Orthorhombic GeHf2C2Sn from first principles

GeHf2C2Sn was built from GeSi2C2Sn (Imm2; itself made from SiC by substitution) by replacing Si by Hf.

Method
PBEsol: plane-wave DFT, gave the structure
PET-MAD-S 1.6: machine-learned potential, relaxed for itself

Computing times, on virtual CPUs of a shared Intel Xeon (Granite Rapids) server
Method | k-points | One run
PBEsol | 10×10×10 | 3.2 min on 2 CPUs
r2SCAN | 10×10×10 | 3.9 min on 1 CPU
PET-MAD-S 1.6 | n/a | under 1 s on 1 CPU
One run is the wall time to compute the 6-atom cell from scratch, at fixed geometry with those k-points, plus any analysis of its bands, orbitals and charges, which differs between methods.

The density of states is a broadened average over interpolated bands, and can be 20% or more from the value at the Fermi level itself. The formation energy's elemental references include diamond-cubic C.

Structure
data_GeHf2C2Sn
_symmetry_space_group_name_H-M 'Imm2'
_symmetry_Int_Tables_number 44
_cell_length_a 3.59
_cell_length_b 11.224
_cell_length_c 5.585
_cell_angle_alpha 90
_cell_angle_beta 90
_cell_angle_gamma 90
loop_
_atom_site_label
_atom_site_fract_x
_atom_site_fract_y
_atom_site_fract_z
C1 0 0.1779 0.9975
Hf1 0 0.3025 0.29
Ge1 0 0.5 0.0169
Sn1 0 0 0.1582

Properties
Property | Method and value
Formation energy (eV/atom) | PBEsol gives 0.123, PET-MAD-S 1.6 gives −0.020
Volume per atom (Å³) | PBEsol gives 18.75, PET-MAD-S 1.6 gives 19.11
Bulk modulus (GPa) | PET-MAD-S 1.6 gives 120
Density of states at E_F (states/eV per atom) | PBEsol gives 0.26

It has no band gap in PBEsol.

Stability
At 0 K, PET-MAD-S 1.6 finds no imaginary vibration in a supercell of 48 atoms. In PBEsol it is unstable against its elements.